Relaxed structures: Y2Mn2O7

In Y2Mn2O7, every Y atom was replaced by Sb, La or Lu. Each began in the structure of Y2Mn2O7, and the atoms and the lattice relaxed within its symmetry.

Sb2Mn2O7 (Fd-3m), spin-polarized, not the ground state, unstable to distortion according to a learned potential, relaxed in PBEsol:
{"group": "Fd-3m", "origin": 2, "cell": {"a": 9.946}, "sites": [["Mn", "16d", 0, 0, 0.5], ["O", "8a", 0.125, 0.125, 0.125], ["O", "48f", 0.0743, 0.375, 0.875], ["Sb", "16c", 0, 0, 0]]}

Lu2Mn2O7 (Fd-3m), spin-polarized, relaxed in PBEsol:
{"group": "Fd-3m", "origin": 2, "cell": {"a": 9.759}, "sites": [["Lu", "16c", 0, 0, 0], ["Mn", "16d", 0, 0, 0.5], ["O", "8a", 0.125, 0.125, 0.125], ["O", "48f", 0.0801, 0.375, 0.875]]}

La2Mn2O7 (Fd-3m), held on the lattice of Y2Mn2O7, spin-polarized, relaxed in PBEsol:
{"group": "Fd-3m", "origin": 2, "cell": {"a": 9.849}, "sites": [["La", "16c", 0, 0, 0], ["Mn", "16d", 0, 0, 0.5], ["O", "8a", 0.125, 0.125, 0.125], ["O", "48f", 0.0712, 0.375, 0.875]]}
